Computed properties of CdSc2ZrO (P4/mmm)

CdSc2ZrO was derived from MgSc2ZrO (P4/mmm) by replacing Mg by Cd.

Our DFT code relaxed the cell in r2SCAN, with our DFT code's soft PAW datasets, plane waves to 500 eV, Gaussian smearing of 0.1 eV. A copy was also relaxed with the hybrid HSE06 (our DFT code).

Computing times, on virtual CPUs of a shared AMD EPYC server
Method | k-points | One run
r2SCAN (our DFT code) | 8×8×8 | 26 s on 1 CPU
mBEEF (VASP) | 8×8×8 | not given
MS2 (GPAW) | 8×8×8 | not given
HSE06 (our DFT code) | 7×7×7 | 25 s on 4 CPUs
HISS (our DFT code) | 7×7×7 | 26 s on 4 CPUs
One run is the wall time to compute the 5-atom cell from scratch, at fixed geometry with those k-points, plus any analysis of its bands, orbitals and charges, which differs between methods.

The plasma energy is the unscreened one, from the bands' slopes on the Fermi surface, which was sampled on a fine grid of its own, and not on the k-mesh. It is not the plasmon's energy, which is shifted by transitions between bands. Among metals that have been measured, Drude fits to optical data mostly come within 10% of such values for simple and noble metals. They are up to about 40% lower for transition metals and their compounds, and lower still for strongly correlated ones. The mean over directions is a root mean square. The resistivity is only the part that phonons cause in a perfect, ordered crystal, by the Boltzmann equation with harmonic phonons and no thermal expansion. In tests, half of 74 compounds measured 1.1 to 2 times r2SCAN's value, or 1.2 to 2.1 times PBEsol's, in part from their defects. A quarter measured more, carbides often several times as much, and a few about a third less than was computed. Oxides are less sure: in IrO₂, both functionals give only about a quarter of a clean crystal's value. The mean over directions is the inverse of the mean conductivity, and is near a polycrystal's value. HSE06 tends to make a metal's bands too wide and its moments too large, so a GGA is often nearer to measurement.

data_CdSc2ZrO
_symmetry_space_group_name_H-M 'P4/mmm'
_symmetry_Int_Tables_number 123
_cell_length_a 4.415
_cell_length_b 4.415
_cell_length_c 4.492
_cell_angle_alpha 90
_cell_angle_beta 90
_cell_angle_gamma 90
loop_
_atom_site_label
_atom_site_fract_x
_atom_site_fract_y
_atom_site_fract_z
O1 0.5 0.5 0.5
Cd1 0 0 0
Sc1 0 0.5 0.5
Zr1 0.5 0.5 0

Property | Method and value
Formation energy (eV/atom) | r2SCAN gives −1.413, HSE06 gives −1.328
Volume per atom (Å³) | r2SCAN gives 17.52, HSE06 gives 17.47
Resistivity from phonons at 300 K (mean over directions), in μΩ cm | r2SCAN gives 29.6
Drude plasma energy (mean over directions), in eV | r2SCAN gives 3.53

It has no band gap in r2SCAN, and the states at the Fermi level are mainly Sc d and Zr d. It has none in HSE06 or HISS either.

At 0 K, r2SCAN finds no imaginary vibration in a supercell of 135 atoms.